Hexagonal Ta2PtAl3 from first principles

This crystal was derived from Ta2NiAl3 (P63/mmc) by replacing Ni by Pt.

Method
r2SCAN: meta-GGA DFT (our DFT code), gave the structure
HSE06: hybrid DFT (our DFT code), relaxed for itself

Computing times, on virtual CPUs of a shared AMD EPYC server
Method | k-points | One run
r2SCAN (our DFT code) | 7×7×4 | 32 s on 1 CPU
mBEEF (VASP) | 7×7×4 | not given
r2SCAN+rVV10 (our DFT code) | 7×7×4 | 21 s on 1 CPU
HSE06 (our DFT code) | 7×7×4 | 47 s on 6 CPUs
HSEsol+SOC (our DFT code) | 7×7×4 | 3.1 min on 16 CPUs
One run is the wall time to compute the 12-atom cell from scratch, at fixed geometry with those k-points, plus any analysis of its bands, orbitals and charges, which differs between methods.

The resistivity is only the part that phonons cause in a perfect, ordered crystal, by the Boltzmann equation with harmonic phonons and no thermal expansion. In tests, half of 74 compounds measured 1.1 to 2 times r2SCAN's value, or 1.2 to 2.1 times PBEsol's, in part from their defects. A quarter measured more, carbides often several times as much, and a few about a third less than was computed. Spin-orbit coupling is left out, and can matter with Pt or Ta: in tests with Ta, W, Re, Ir and Pt, leaving it out put the resistivity 4 to 36% low. The mean over directions is the inverse of the mean conductivity, and is near a polycrystal's value. HSE06 tends to make a metal's bands too wide and its moments too large, so a GGA is often nearer to measurement.

Properties
Property | r2SCAN | HSE06
Formation energy (eV/atom) | −0.699 | −0.743
Volume per atom (Å³) | 15.39 | 15.37
Resistivity from phonons at 300 K (mean over directions), in μΩ cm | 20.5 | n/a
Bulk modulus (GPa) | n/a | 193

It has no band gap in r2SCAN, and the states at the Fermi level are mainly Ta d. It has none in HSE06 or HSEsol+SOC either. The force field EAM disagrees on the volume per atom, giving 16.86 Å³.

Stability
At 0 K, r2SCAN finds no imaginary vibration in a supercell of 96 atoms.

Structure
data_Ta2PtAl3
_symmetry_space_group_name_H-M 'P63/mmc'
_symmetry_Int_Tables_number 194
_cell_length_a 5.162
_cell_length_b 5.162
_cell_length_c 8.002
_cell_angle_alpha 90
_cell_angle_beta 90
_cell_angle_gamma 120
loop_
_atom_site_label
_atom_site_fract_x
_atom_site_fract_y
_atom_site_fract_z
Al1 0.3421 0.171 0.25
Pt1 0 0 0
Ta1 0.3333 0.6667 0.0717